Na2VMn2O7 (P-1)

The starting structure is that of Na2Mn3O7 (P-1), with the Mn on one of its sites replaced by V.

Method
VASP relaxed the atoms and the lattice in PBE+U, with PBE PAW potentials (O, Na_pv, V_pv, Mn_pv), a 520 eV cutoff, Gaussian smearing of 0.05 eV, U = 3.25 eV on V d, U = 3.9 eV on Mn d and 4×4×4 k-points along the computed cell's own vectors. r2SCAN was run once at that geometry, with no U, from the same starting spins. The spins are collinear and spin–orbit coupling is left out, so no moment has an orbital part. An atom's moment is the part within a sphere round it, so the atoms' moments needn't add up to the cell's. In a test, such moments on V to Ni lay typically 0.2 to 0.4 μB from measured ordered moments. In a test, a search of spin orders like the one below ended with antiparallel spins for three in four known antiferromagnets, and with parallel ones for seven in eight ferromagnets.

Computing times, on virtual CPUs of a shared Intel Xeon server
Method | k-points | Work | Runs | Total CPU time
PBE+U (VASP) | 4×4×4 | 1 cell of 24 atoms, relaxed | 7 | 15 h
r2SCAN (VASP) | 4×4×4 | 1 cell of 24 atoms, fixed geometry | 1 | 2.6 h
A total includes any relaxation, mostly from another method's geometry, and further runs for band edges, spin states, other properties or references, whose cells and meshes can differ.

The PBE+U formation energy is against the pure elements, each relaxed by the same method but with no U on V or Mn. It includes the fitted corrections of Wang et al. (2021) that the Materials Project uses: −0.687 eV for each O, −1.700 eV for each V and −1.668 eV for each Mn. In a test on known compounds, such values lay typically 0.05 eV per atom from measured enthalpies, and over 0.18 in one case of ten. It doesn't show whether the crystal is stable against other compounds.

Structure
The crystal is triclinic, P-1 (No. 2), with a = 6.763 Å, b = 6.918 Å, c = 7.779 Å, α = 110.6°, β = 101.6°, γ = 111.4°. These and the sites are of the conventional cell, and the computed one has 24 atoms.

Element | Site | Position | Spin moment in PBE+U (μB) | Spin moment in r2SCAN (μB)
O | 2i | 0.6491, 0.4546, 0.2714 | −0.07 | −0.04
O | 2i | 0.9382, 0.1165, 0.4101 | −0.05 | −0.02
O | 2i | 0.5030, 0.6828, 0.1325 | −0.07 | −0.01
O | 2i | 0.3152, 0.1237, 0.4253 | −0.07 | −0.03
O | 2i | 0.2078, 0.0293, 0.0126 | −0.09 | −0.01
O | 2i | 0.1971, 0.3832, 0.2474 | −0.06 | 0.04
O | 2i | 0.0844, 0.2619, 0.8558 | −0.08 | −0.02
Na | 2i | 0.6881, 0.2722, 0.4702 | 0.00 | 0.00
Na | 2i | 0.8284, 0.3299, 0.0509 | 0.00 | 0.00
V | 2i | 0.2253, 0.2299, 0.6352 | 1.05 | 0.99
Mn | 2i | 0.0742, 0.0731, 0.2157 | 3.17 | 2.97
Mn | 2i | 0.3550, 0.3547, 0.0733 | 3.17 | 2.96

Results
Net spin moment of the 24-atom cell: PBE+U gives 14.00 μB, r2SCAN gives 14.00 μB
Formation energy: PBE+U gives −2.110 eV/atom
Volume: PBE+U gives 12.24 Å³ per atom

In PBE+U the state given has parallel spins, and a gap at the computed k-points. Its spins started with sizes of 3 μB on V and 5 μB on Mn. The crystal was first relaxed from a start with parallel spins, and two other patterns of signs were then tried at that geometry. The first state is the one given. The nearest other had antiparallel spins that don't cancel, with a net moment of 12.00 μB for this cell, and lay 10 meV per atom of Mn or V above it. An order that wasn't tried may lie lower. The relaxation kept the symmetry of the atoms and their starting spins. Any distortions of under 0.02 Å were then averaged out.